Relaxed structures: Ti2Ga

In Ti2Ga, every Ga atom was replaced by Al, Si or Ge. Each began in the structure of Ti2Ga, and the atoms and the lattice relaxed within its symmetry.

Ti2Ga (Immm), relaxed in r2SCAN:
{"group": "Immm", "cell": {"a": 2.997, "b": 3.596, "c": 8.947}, "sites": [["Ga", "2a", 0, 0, 0], ["Ti", "4i", 0, 0, 0.3371]]}

Ti2Ga (Immm), relaxed in PBEsol:
{"group": "Immm", "cell": {"a": 2.963, "b": 3.612, "c": 8.783}, "sites": [["Ga", "2a", 0, 0, 0], ["Ti", "4i", 0, 0, 0.3366]]}

Ti2Al (Immm), relaxed in r2SCAN:
{"group": "Immm", "cell": {"a": 2.951, "b": 3.786, "c": 8.845}, "sites": [["Al", "2a", 0, 0, 0], ["Ti", "4i", 0, 0, 0.3353]]}

Ti2Al (Immm), relaxed in PBEsol:
{"group": "Immm", "cell": {"a": 2.925, "b": 3.767, "c": 8.763}, "sites": [["Al", "2a", 0, 0, 0], ["Ti", "4i", 0, 0, 0.3347]]}

Ti2Si (Immm), relaxed in r2SCAN:
{"group": "Immm", "cell": {"a": 3.145, "b": 3.422, "c": 8.515}, "sites": [["Si", "2a", 0, 0, 0], ["Ti", "4i", 0, 0, 0.3392]]}

Ti2Si (Immm), relaxed in PBEsol:
{"group": "Immm", "cell": {"a": 3.135, "b": 3.401, "c": 8.415}, "sites": [["Si", "2a", 0, 0, 0], ["Ti", "4i", 0, 0, 0.339]]}

Ti2Ge (I4/mmm), relaxed in r2SCAN:
{"group": "I4/mmm", "cell": {"a": 3.325, "c": 8.61}, "sites": [["Ge", "2a", 0, 0, 0], ["Ti", "4e", 0, 0, 0.3386]]}

Ti2Ge (I4/mmm), relaxed in PBEsol:
{"group": "I4/mmm", "cell": {"a": 3.306, "c": 8.508}, "sites": [["Ge", "2a", 0, 0, 0], ["Ti", "4e", 0, 0, 0.3383]]}

Ti2Si (Immm), held on the lattice of Ti2Ga, relaxed in r2SCAN:
{"group": "Immm", "cell": {"a": 2.997, "b": 3.596, "c": 8.946}, "sites": [["Si", "2a", 0, 0, 0], ["Ti", "4i", 0, 0, 0.3389]]}

Ti2Si (Immm), held on the lattice of Ti2Ga, relaxed in PBEsol:
{"group": "Immm", "cell": {"a": 2.963, "b": 3.612, "c": 8.782}, "sites": [["Si", "2a", 0, 0, 0], ["Ti", "4i", 0, 0, 0.3387]]}
